Relaxed structures: CuGaSi

The Ga and Cu atoms of CuGaSi were arranged in different patterns on the sites that they share. All patterns used one cell of 12 atoms with 8 of these sites, and the atoms and the lattice relaxed.

CuGaSi (F-43m), relaxed in PBE (VASP):
{"group": "F-43m", "cell": {"a": 5.812}, "sites": [["Cu", "4c", 0.25, 0.25, 0.25], ["Ga", "4d", 0.25, 0.25, 0.75], ["Si", "4a", 0, 0, 0]]}

CuGaSi (P42/mmc), relaxed in PBE (VASP):
{"group": "P4_2/mmc", "cell": {"a": 4.047, "c": 6.018}, "sites": [["Cu", "2e", 0, 0, 0.25], ["Ga", "2f", 0.5, 0.5, 0.25], ["Si", "2c", 0, 0.5, 0]]}
